Relaxed structures: Pd3Zn2O8

One point defect at a time was put into Pd3Zn2O8: Zn-on-Pd antisite (site 1 of 2); Pd interstitial. The perfect cell has 26 atoms. Its lattice was held, and the atoms relaxed.

A neutral Zn-on-Pd antisite (site 1 of 2) in Pd3Zn2O8 (C2/m), 26-atom cell, spin-polarized, relaxed in r2SCAN:
{"group": "C2/m", "cell": {"a": 12.769, "b": 5.918, "c": 9.689, "beta": 127.0}, "sites": [["O", "4i", 0.1834, 0.5, 0.576], ["O", "4i", 0.188, 0, 0.0852], ["O", "4i", 0.1895, 0, 0.5835], ["O", "4i", 0.1919, 0.5, 0.0838], ["O", "8j", 0.0693, 0.2717, 0.6918], ["O", "8j", 0.0723, 0.2329, 0.1982], ["Pd", "2d", 0, 0.5, 0.5], ["Pd", "8j", 0.2491, 0.251, 0.2505], ["Zn", "2a", 0, 0, 0], ["Zn", "4i", 0.0371, 0.5, 0.8384], ["Zn", "4i", 0.0438, 0, 0.3346]]}

A neutral Zn-on-Pd antisite (site 1 of 2) in Pd3Zn2O8 (C2/m), 26-atom cell, spin-polarized, relaxed in PBEsol:
{"group": "C2/m", "cell": {"a": 12.694, "b": 5.915, "c": 9.64, "beta": 126.63}, "sites": [["O", "4i", 0.1843, 0.5, 0.578], ["O", "4i", 0.1892, 0, 0.0854], ["O", "4i", 0.191, 0, 0.5848], ["O", "4i", 0.1931, 0.5, 0.0842], ["O", "8j", 0.0691, 0.2722, 0.6917], ["O", "8j", 0.0726, 0.2328, 0.1988], ["Pd", "2d", 0, 0.5, 0.5], ["Pd", "8j", 0.2492, 0.2508, 0.2499], ["Zn", "2a", 0, 0, 0], ["Zn", "4i", 0.0368, 0.5, 0.8392], ["Zn", "4i", 0.0454, 0, 0.3371]]}

A neutral Zn-on-Pd antisite (site 1 of 2) in Pd3Zn2O8 (C2/m), 26-atom cell, spin-polarized, relaxed in r2SCAN+rVV10:
{"group": "C2/m", "cell": {"a": 12.74, "b": 5.9, "c": 9.607, "beta": 126.89}, "sites": [["O", "4i", 0.1831, 0.5, 0.5742], ["O", "4i", 0.1877, 0, 0.0832], ["O", "4i", 0.1896, 0, 0.5825], ["O", "4i", 0.1925, 0.5, 0.0828], ["O", "8j", 0.0698, 0.271, 0.6927], ["O", "8j", 0.0727, 0.2333, 0.1983], ["Pd", "2d", 0, 0.5, 0.5], ["Pd", "8j", 0.2491, 0.2509, 0.2504], ["Zn", "2a", 0, 0, 0], ["Zn", "4i", 0.0367, 0.5, 0.8384], ["Zn", "4i", 0.0429, 0, 0.3341]]}

A neutral Pd interstitial in Pd3Zn2O8 (C2/m), 26-atom cell, relaxed in r2SCAN:
27
Lattice="0 -5.9183 0 -3.8215 2.9592 -5.1144 5.8679 -2.9592 -5.0742" pbc="T T T"
O 2.627 -5.975 -8.281
O 2.6 -2.912 -8.332
Pd 1.305 -1.494 -7.667
Pd 1.447 -4.431 -7.644
O 0.197 -2.976 -7.12
O 0.248 0.006 -6.924
O 2.367 -4.612 -5.844
O -2.396 -1.674 -5.787
O 2.183 -1.461 -5.838
O -2.421 1.599 -5.803
Zn -0.787 -2.949 -5.478
Zn 4.012 -5.882 -5.404
Pd 1.03 -5.919 -5.108
Zn -1.952 -0.037 -4.812
Zn 2.847 -2.97 -4.738
O 4.481 -7.519 -4.413
O -0.123 -4.458 -4.378
O 4.456 -4.245 -4.429
O -0.307 -1.307 -4.372
O 1.812 -5.925 -3.292
O 1.863 -2.943 -3.096
Pd -1.904 -4.439 -2.571
Pd 0.613 -1.488 -2.572
Pd 0.755 -4.425 -2.549
O -0.54 -3.007 -1.884
O -0.567 0.056 -1.935
Pd 0.007 -5.919 -0.014

A neutral Pd interstitial in Pd3Zn2O8 (C2/m), 26-atom cell, relaxed in PBEsol:
27
Lattice="0 -5.9152 0 -3.7839 2.9576 -5.0958 5.8563 -2.9576 -5.0902" pbc="T T T"
O 2.64 -5.981 -8.278
O 2.612 -2.906 -8.33
Pd 1.323 -1.492 -7.671
Pd 1.474 -4.431 -7.64
O 0.215 -2.979 -7.136
O 0.28 0.011 -6.931
O 2.372 -4.609 -5.843
O -2.359 -1.674 -5.765
O 2.199 -1.454 -5.842
O -2.393 1.608 -5.793
Zn -0.743 -2.948 -5.48
Zn 4.018 -5.89 -5.418
Pd 1.043 -5.916 -5.107
Zn -1.932 -0.026 -4.796
Zn 2.829 -2.968 -4.733
O 4.479 -7.524 -4.42
O -0.113 -4.462 -4.371
O 4.445 -4.242 -4.448
O -0.286 -1.307 -4.37
O 1.806 -5.927 -3.283
O 1.87 -2.937 -3.077
Pd -1.885 -4.437 -2.562
Pd 0.612 -1.485 -2.574
Pd 0.763 -4.424 -2.543
O -0.526 -3.01 -1.884
O -0.554 0.065 -1.935
Pd 0.007 -5.916 -0.014

A neutral Pd interstitial in Pd3Zn2O8 (C2/m), 26-atom cell, relaxed in r2SCAN+rVV10:
27
Lattice="0 -5.8996 0 -3.7957 2.9498 -5.1159 5.8107 -2.9498 -5.0624" pbc="T T T"
O 2.595 -5.95 -8.275
O 2.561 -2.906 -8.33
Pd 1.269 -1.488 -7.663
Pd 1.41 -4.418 -7.641
O 0.165 -2.968 -7.112
O 0.211 0.006 -6.908
O 2.34 -4.594 -5.853
O -2.374 -1.666 -5.786
O 2.15 -1.462 -5.843
O -2.394 1.593 -5.801
Zn -0.78 -2.938 -5.456
Zn 3.969 -5.864 -5.396
Pd 1.014 -5.9 -5.103
Zn -1.94 -0.037 -4.809
Zn 2.809 -2.963 -4.75
O 4.423 -7.494 -4.404
O -0.122 -4.438 -4.363
O 4.402 -4.235 -4.42
O -0.311 -1.306 -4.353
O 1.817 -5.906 -3.298
O 1.863 -2.933 -3.094
Pd -1.891 -4.425 -2.572
Pd 0.618 -1.483 -2.565
Pd 0.76 -4.412 -2.543
O -0.533 -2.995 -1.875
O -0.567 0.049 -1.931
Pd 0.007 -5.9 -0.014
